Crystal record: Pb3S2Br2 (C2/m)

The starting structure is a calculated one from the Alexandria database (agm003304492).

Our DFT code relaxed the cell in r2SCAN, with our DFT code's soft PAW datasets, plane waves to 500 eV, Gaussian smearing of 0.02 eV. That geometry also served for the hybrid HSE06 (our DFT code). A copy was also relaxed with PBEsol (our DFT code) and the machine-learned potential PET-OMAD-S.

Computing times, on virtual CPUs of a shared AMD EPYC server
Method | k-points | One run
r2SCAN (our DFT code) | 7×7×4 | 59 s on 1 CPU
PBEsol (our DFT code) | 7×7×4 | 32 s on 1 CPU
rSCAN (VASP) | 7×7×4 | not given
mBEEF (VASP) | 7×7×4 | not given
HSE06 (our DFT code) | 4×4×2 | 49 s on 1 CPU
DD-r2SCANH (our DFT code) | 4×4×2 | 75 s on 1 CPU
PET-OMAD-S | n/a | under 1 s on 1 CPU
One run is the wall time to compute the 7-atom cell from scratch, at fixed geometry with those k-points, plus any analysis of its bands, orbitals and charges, which differs between methods. One run of DD-r2SCANH (our DFT code) leaves out the run for its permittivity.

Spin-orbit coupling is left out of the properties listed below, though the crystal holds Pb. The formation energy's elemental references include the Br2 molecule and the S8 molecule.

The crystal is monoclinic (C2/m). Its primitive cell in POSCAR format:
Pb3S2Br2
1.0
6.988 -2.1143 -0.0155
6.988 2.1143 -0.0155
-1.5072 0 7.8984
S Br Pb
2 2 3
Direct
0.3656 0.3656 0.0788
0.6344 0.6344 0.9212
0.1256 0.1256 0.3525
0.8744 0.8744 0.6475
0 0 0
0.2352 0.2352 0.7737
0.7648 0.7648 0.2263

At 0 K, r2SCAN finds no imaginary vibration at the zone centre, though local-orbital LDA in the program CP2K finds almost no stiffness against one strain.

Property | r2SCAN | HSE06 | PBEsol | PET-OMAD-S
Band gap (eV) | 1.75 | 2.02 | 1.23 | n/a
Formation energy (eV/atom) | −0.897 | n/a | −0.748 | −0.741
Volume per atom (Å³) | 33.33 | n/a | 31.90 | 31.79
Mean static permittivity | 45.7 | n/a | n/a | n/a
Bulk modulus (GPa) | n/a | n/a | 17 | 16
Harmonic-mean electron mass (m_e) | 0.338 | n/a | 0.297 | n/a

In r2SCAN the gap is direct; the valence edge is mainly S p and Pb s; the conduction edge is mainly Pb p.